Relaxed structures: VF2

Films of VF2 with (001) faces were cut to different thicknesses. Each has the bulk's composition, and bare surfaces. The in-plane lattice was held at the bulk's, and all atoms relaxed.

The (001) surface of VF2 (P42/mnm), 4.9 Å film, spin-polarized, relaxed in PBE (GPAW):
9
Lattice="4.8353 0 0 0 4.8353 0 0 0 16.2864" pbc="T T F"
F 3.844 0.991 6.617
V 2.418 2.418 6.62
F 0.991 3.844 6.617
V 0 0 8.143
F 1.449 1.449 8.143
F 3.386 3.386 8.143
F 3.844 0.991 9.669
V 2.418 2.418 9.666
F 0.991 3.844 9.669

The (001) surface of VF2 (P42/mnm), 6.6 Å film, spin-polarized, relaxed in PBE (GPAW):
12
Lattice="4.8353 0 0 0 4.8353 0 0 0 17.9297" pbc="T T F"
F 3.84 0.995 6.547
F 0.995 3.84 6.547
V 2.418 2.418 6.695
V 0 0 8.029
F 1.462 1.462 8.216
F 3.373 3.373 8.216
F 3.88 0.955 9.714
F 0.955 3.88 9.714
V 2.418 2.418 9.9
V 0 0 11.235
F 1.423 1.423 11.383
F 3.413 3.413 11.383

The (001) surface of VF2 (P42/mnm), 8.2 Å film, spin-polarized, relaxed in PBE (GPAW):
15
Lattice="4.8353 0 0 0 4.8353 0 0 0 19.5729" pbc="T T F"
F 3.846 0.99 6.578
F 0.99 3.846 6.578
V 2.418 2.418 6.653
V 0 0 8.089
F 1.463 1.463 8.183
F 3.373 3.373 8.183
F 3.9 0.935 9.786
V 2.418 2.418 9.786
F 0.935 3.9 9.786
F 1.463 1.463 11.39
F 3.373 3.373 11.39
V 0 0 11.484
V 2.418 2.418 12.92
F 3.846 0.99 12.995
F 0.99 3.846 12.995
